Relaxed structures: Ba3FeSb2O6

Films of Ba3FeSb2O6 with (10-10) faces were cut to different thicknesses. Each has the bulk's composition, and bare surfaces. Indices refer to the conventional cell of the ordered crystal (P-3m1). The in-plane lattice was held at the bulk's, and all atoms relaxed.

The (10-10) surface of Ba3FeSb2O6 (P-3m1), 5.0 Å film, spin-polarized, not the ground state, relaxed in r2SCAN:
12
Lattice="5.8341 0 0 0 6.9496 0 0 0 16.3511" pbc="T T F"
Sb 0 5.579 6.149
Ba 0 2.366 6.633
O 2.917 2.27 6.76
O 1.36 4.811 7.361
O 4.474 4.811 7.361
Ba 2.917 0 8.176
Fe 2.917 3.475 8.176
O 1.36 2.139 8.991
O 4.474 2.139 8.991
O 2.917 4.68 9.591
Ba 0 4.583 9.718
Sb 0 1.37 10.202

The (10-10) surface of Ba3FeSb2O6 (P-3m1), 5.0 Å film, spin-polarized, not the ground state, relaxed in PBEsol:
12
Lattice="5.7612 0 0 0 6.9027 0 0 0 16.3511" pbc="T T F"
Sb 0 5.493 6.175
Ba 0 2.353 6.64
O 2.881 2.379 6.759
O 1.377 4.778 7.46
O 4.384 4.778 7.46
Ba 2.881 0 8.176
Fe 2.881 3.451 8.176
O 1.377 2.124 8.892
O 4.384 2.124 8.892
O 2.881 4.523 9.593
Ba 0 4.55 9.711
Sb 0 1.409 10.176

The (10-10) surface of Ba3FeSb2O6 (P-3m1), 10.0 Å film, spin-polarized, not the ground state, relaxed in r2SCAN:
24
Lattice="5.8341 0 0 0 6.9496 0 0 0 21.3406" pbc="T T F"
Sb 0 5.54 6.232
O 2.917 2.025 6.484
Ba 0 2.335 6.46
O 1.396 4.615 7.364
O 4.438 4.615 7.364
Fe 2.917 3.284 7.811
Ba 2.917 6.831 7.91
O 1.41 2.111 8.947
O 4.424 2.111 8.947
Ba 0 4.414 9.795
Sb 0 1.041 9.858
O 2.917 4.762 9.897
O 0 2.188 11.444
Ba 2.917 2.536 11.546
Sb 2.917 5.909 11.482
O 1.507 4.838 12.393
O 4.327 4.838 12.393
Ba 0 0.119 13.43
Fe 0 3.666 13.529
O 1.521 2.334 13.976
O 4.313 2.334 13.976
Ba 2.917 4.614 14.881
O 0 4.924 14.857
Sb 2.917 1.409 15.109

The (10-10) surface of Ba3FeSb2O6 (P-3m1), 10.0 Å film, spin-polarized, not the ground state, relaxed in PBEsol:
24
Lattice="5.7612 0 0 0 6.9027 0 0 0 21.3406" pbc="T T F"
Sb 0 5.52 6.286
O 2.881 2.003 6.518
Ba 0 2.323 6.533
O 1.396 4.558 7.398
O 4.365 4.558 7.398
Fe 2.881 3.24 7.851
Ba 2.881 6.775 7.971
O 1.408 2.105 8.94
O 4.353 2.105 8.94
Ba 0 4.37 9.814
Sb 0 0.995 9.871
O 2.881 4.715 9.899
O 0 2.188 11.442
Ba 2.881 2.532 11.527
Sb 2.881 5.908 11.47
O 1.473 4.798 12.401
O 4.289 4.798 12.401
Ba 0 0.127 13.37
Fe 0 3.662 13.49
O 1.484 2.345 13.942
O 4.277 2.345 13.942
Ba 2.881 4.58 14.807
O 0 4.9 14.822
Sb 2.881 1.382 15.054

The (10-10) surface of Ba3FeSb2O6 (P-3m1), 15.0 Å film, spin-polarized, not the ground state, relaxed in r2SCAN:
36
Lattice="5.8341 0 0 0 6.9496 0 0 0 26.33" pbc="T T F"
Sb 0 5.574 6.214
O 2.917 2.146 6.541
Ba 0 2.379 6.483
O 1.406 4.686 7.364
O 4.429 4.686 7.364
Fe 2.917 3.394 7.879
Ba 2.917 6.901 7.951
O 1.401 2.172 8.934
O 4.433 2.172 8.934
Sb 0 1.025 9.809
Ba 0 4.44 9.797
O 2.917 4.66 9.855
O 0 2.174 11.43
Ba 2.917 2.458 11.458
Sb 2.917 5.873 11.452
O 1.487 4.702 12.333
O 4.347 4.702 12.333
Ba 0 0 13.165
Fe 0 3.475 13.165
O 1.487 2.248 13.997
O 4.347 2.248 13.997
Sb 2.917 1.076 14.878
Ba 2.917 4.492 14.872
O 0 4.776 14.9
O 2.917 2.29 16.475
Ba 0 2.51 16.533
Sb 0 5.925 16.521
O 1.401 4.778 17.396
O 4.433 4.778 17.396
Ba 2.917 0.048 18.379
Fe 2.917 3.555 18.451
O 1.406 2.264 18.966
O 4.429 2.264 18.966
Ba 0 4.571 19.847
O 2.917 4.804 19.789
Sb 0 1.376 20.116

The (10-10) surface of Ba3FeSb2O6 (P-3m1), 15.0 Å film, spin-polarized, not the ground state, relaxed in PBEsol:
36
Lattice="5.7612 0 0 0 6.9027 0 0 0 26.33" pbc="T T F"
Sb 0 5.625 6.298
O 2.881 2.147 6.604
Ba 0 2.425 6.572
O 1.396 4.674 7.416
O 4.365 4.674 7.416
Fe 2.881 3.397 7.933
Ba 2.881 6.886 8.01
O 1.394 2.176 8.98
O 4.367 2.176 8.98
Ba 0 4.42 9.817
Sb 0 1.011 9.857
O 2.881 4.648 9.873
O 0 2.191 11.49
Ba 2.881 2.475 11.475
Sb 2.881 5.878 11.47
O 1.442 4.664 12.335
O 4.32 4.664 12.335
Ba 0 0 13.165
Fe 0 3.451 13.165
O 1.442 2.239 13.995
O 4.32 2.239 13.995
O 0 4.711 14.84
Sb 2.881 1.025 14.86
Ba 2.881 4.427 14.855
O 2.881 2.254 16.457
Ba 0 2.483 16.513
Sb 0 5.892 16.473
O 1.394 4.727 17.35
O 4.367 4.727 17.35
Ba 2.881 0.017 18.32
Fe 2.881 3.505 18.397
O 1.396 2.228 18.914
O 4.365 2.228 18.914
O 2.881 4.755 19.726
Ba 0 4.478 19.758
Sb 0 1.278 20.032
